Relaxed structures: ScTaMo4

In ScTaMo4, one Ta atom in 4 was replaced by Ti, W or Pb. All runs used one cell of 24 atoms, in which the atoms and the lattice relaxed.

Ti substituting for Ta in ScTaMo4 (F-43m), 1 in 4, relaxed in PBE (VASP):
{"group": "P-43m", "cell": {"a": 7.502}, "sites": [["Mo", "4e", 0.3752, 0.3752, 0.3752], ["Mo", "12i", 0.1254, 0.1254, 0.3755], ["Sc", "4e", 0.2493, 0.2493, 0.7507], ["Ta", "3c", 0, 0.5, 0.5], ["Ti", "1a", 0, 0, 0]]}

W substituting for Ta in ScTaMo4 (F-43m), 1 in 4, relaxed in PBE (VASP):
{"group": "P-43m", "cell": {"a": 7.487}, "sites": [["Mo", "4e", 0.3743, 0.3743, 0.3743], ["Mo", "12i", 0.1244, 0.1244, 0.3738], ["Sc", "4e", 0.2496, 0.2496, 0.7504], ["Ta", "3c", 0, 0.5, 0.5], ["W", "1a", 0, 0, 0]]}

Pb substituting for Ta in ScTaMo4 (F-43m), 1 in 4, relaxed in PBE (VASP):
{"group": "P-43m", "cell": {"a": 7.529}, "sites": [["Mo", "4e", 0.375, 0.375, 0.375], ["Mo", "12i", 0.1265, 0.1265, 0.3789], ["Pb", "1a", 0, 0, 0], ["Sc", "4e", 0.2518, 0.2518, 0.7482], ["Ta", "3c", 0, 0.5, 0.5]]}
